Crystal record: Ag3Te2 (P-421m)

The starting structure is a calculated one, made by putting other elements into a structure from the Materials Project or the Crystallography Open Database and relaxing it with the learned potential PET-OMat.

Structure relaxed by PBEsol in our DFT code. Also run on that structure: the hybrid HSE06 (our DFT code). Relaxed separately: the machine-learned potential PET-OMAD-S and r2SCAN (VASP).

Computing times, on virtual CPUs of a shared AMD EPYC server
Method | k-points | One run
PBEsol (our DFT code) | 5×5×6 | 55 s on 1 CPU
r2SCAN (VASP) | 5×5×6 | not given
HSE03 (our DFT code) | 5×5×6 | 3.4 min on 8 CPUs
HSE06 (our DFT code) | 5×5×6 | 2.9 min on 8 CPUs
PET-OMAD-S | n/a | under 1 s on 1 CPU
One run is the wall time to compute the 10-atom cell from scratch, at fixed geometry with those k-points, plus any analysis of its bands, orbitals and charges, which differs between methods.

HSE06 tends to make a metal's bands too wide and its moments too large, so a GGA is often nearer to measurement. The density of states is a broadened average over interpolated bands, and can be 20% or more from the value at the Fermi level itself.

Property | PBEsol | HSE06 | PET-OMAD-S | r2SCAN
Formation energy (eV/atom) | −0.013 | n/a | 0.012 | −0.070
Volume per atom (Å³) | 24.99 | n/a | 25.21 | 26.24
Bulk modulus (GPa) | 55 | n/a | 53 | n/a
Density of states at E_F (states/eV per atom) | 0.72 | 0.63 | n/a | 0.78
Shear modulus (GPa) | 11 | n/a | 14 | n/a
Debye temperature from elasticity (K) | 136 | n/a | 153 | n/a
Highest phonon at Γ (cm⁻¹) | 161 | n/a | 160 | n/a

It has no band gap in PBEsol, and the states at the Fermi level are mainly Te p and Ag d. It has none in HSE03 or HSE06 either.

At 0 K, PBEsol finds no imaginary vibration at the zone centre.

The crystal is tetragonal, P-421m (No. 113), with a = 6.989 Å, c = 5.117 Å. Its sites are Ag 2a (0, 0, 0), 4e (0.353, 0.147, 0.222); Te 4e (0.241, 0.259, 0.718).